Relaxed structures: Sr6Pt2Au

In Sr6Pt2Au, every Sr atom was replaced by Ca, La or Eu. Each began in the structure of Sr6Pt2Au, and the atoms and the lattice relaxed within its symmetry.

Sr6Pt2Au (P-31m), relaxed in PBEsol (VASP):
{"group": "P-31m", "cell": {"a": 7.43, "c": 7.044}, "sites": [["Au", "1b", 0, 0, 0.5], ["Pt", "2c", "1/3", "2/3", 0], ["Sr", "6k", 0, 0.3395, 0.2378]]}

Sr6Pt2Au (P-31m), relaxed in BLYP (Quantum ESPRESSO):
{"group": "P-31m", "cell": {"a": 7.7, "c": 7.2}, "sites": [["Au", "1b", 0, 0, 0.5], ["Pt", "2c", "1/3", "2/3", 0], ["Sr", "6k", 0, 0.3403, 0.2364]]}

Sr6Pt2Au (P-31m), relaxed in vdW-DF3-opt1 (Quantum ESPRESSO):
{"group": "P-31m", "cell": {"a": 7.425, "c": 7.018}, "sites": [["Au", "1b", 0, 0, 0.5], ["Pt", "2c", "1/3", "2/3", 0], ["Sr", "6k", 0, 0.3397, 0.2388]]}

La6Pt2Au (P-31m), relaxed in BLYP (Quantum ESPRESSO):
{"group": "P-31m", "cell": {"a": 7.412, "c": 7.074}, "sites": [["Au", "1b", 0, 0, 0.5], ["La", "6k", 0, 0.3535, 0.2535], ["Pt", "2c", "1/3", "2/3", 0]]}

La6Pt2Au (P-31m), relaxed in vdW-DF3-opt1 (Quantum ESPRESSO):
{"group": "P-31m", "cell": {"a": 7.121, "c": 6.93}, "sites": [["Au", "1b", 0, 0, 0.5], ["La", "6k", 0, 0.3568, 0.259], ["Pt", "2c", "1/3", "2/3", 0]]}

La6Pt2Au (P-31m), relaxed in r2SCAN (VASP):
{"group": "P-31m", "cell": {"a": 7.2, "c": 7.048}, "sites": [["Au", "1b", 0, 0, 0.5], ["La", "6k", 0, 0.3535, 0.2528], ["Pt", "2c", "1/3", "2/3", 0]]}

Eu6Pt2Au (P-31m), spin-polarized, relaxed in r2SCAN (VASP):
{"group": "P-31m", "cell": {"a": 7.275, "c": 6.87}, "sites": [["Au", "1b", 0, 0, 0.5], ["Eu", "6k", 0, 0.3407, 0.2402], ["Pt", "2c", "1/3", "2/3", 0]]}

Ca6Pt2Au (P-31m), held on the lattice of Sr6Pt2Au, relaxed in PBEsol (VASP):
{"group": "P-31m", "cell": {"a": 7.43, "c": 7.044}, "sites": [["Au", "1b", 0, 0, 0.5], ["Ca", "6k", 0, 0.3408, 0.2229], ["Pt", "2c", "1/3", "2/3", 0]]}

Ca6Pt2Au (P-31m), held on the lattice of Sr6Pt2Au, relaxed in r2SCAN (VASP):
{"group": "P-31m", "cell": {"a": 7.531, "c": 7.15}, "sites": [["Au", "1b", 0, 0, 0.5], ["Ca", "6k", 0, 0.3414, 0.2225], ["Pt", "2c", "1/3", "2/3", 0]]}
